Cs3KF4 (Pm-3m)

Cs3KF4 was built from CsF (Fm-3m) by replacing 25% of the Cs by K in an ordered pattern.

PBEsol: plane-wave DFT (VASP), gave the structure
PBE0@PBE: hybrid DFT (GPAW), at the PBEsol geometry
PET-OMAD-S: machine-learned potential, relaxed for itself
PBE: plane-wave DFT (Quantum ESPRESSO), relaxed for itself

Computing times, on virtual CPUs of a shared server
Method | k-points | One run
PBEsol (VASP) | 5×5×5 | not given
PBE (Quantum ESPRESSO) | 5×5×5 | 2 min on 1 CPU
PBE0@PBE (GPAW) | 3×3×3 | not given
PET-OMAD-S | n/a | under 1 s on 1 CPU
One run is the wall time to compute the 8-atom cell from scratch, at fixed geometry with those k-points, plus any analysis of its bands, orbitals and charges, which differs between methods.

The crystal is cubic (Pm-3m). Its primitive cell in JSON:
{"lattice_angstrom": [[0.0, -5.8446, 0.0], [-5.8446, 0.0, 0.0], [0.0, 0.0, -5.8446]], "species": ["F", "F", "F", "F", "K", "Cs", "Cs", "Cs"], "fractional": [[0.5, 0.5, 0.5], [0.5, 0.0, 0.0], [0.0, 0.5, 0.0], [0.0, 0.0, 0.5], [0.0, 0.0, 0.0], [0.0, 0.5, 0.5], [0.5, 0.0, 0.5], [0.5, 0.5, 0.0]]}

Cs has 6 F at 2.92 Å; K has 6 F at 2.92 Å.

Property | PBEsol | PBE0@PBE | PET-OMAD-S | PBE
Band gap (eV) | 5.15 | 8.03 | n/a | 5.11
Formation energy (eV/atom) | −2.655 | n/a | n/a | −2.633
Volume per atom (Å³) | 24.96 | n/a | 24.81 | 26.70
Bulk modulus (GPa) | 27 | n/a | 24 | 22
Harmonic-mean electron mass (m_e) | 0.444 | n/a | n/a | 0.465
Long-wavelength refractive index | 1.52 | n/a | n/a | n/a

In PBEsol the gap is direct in this ordered cell; the valence edge is mainly F p; the conduction edge is mainly Cs s and K s.

At 0 K, PBEsol finds it unstable, with imaginary vibration at the zone centre (down to 68i cm⁻¹).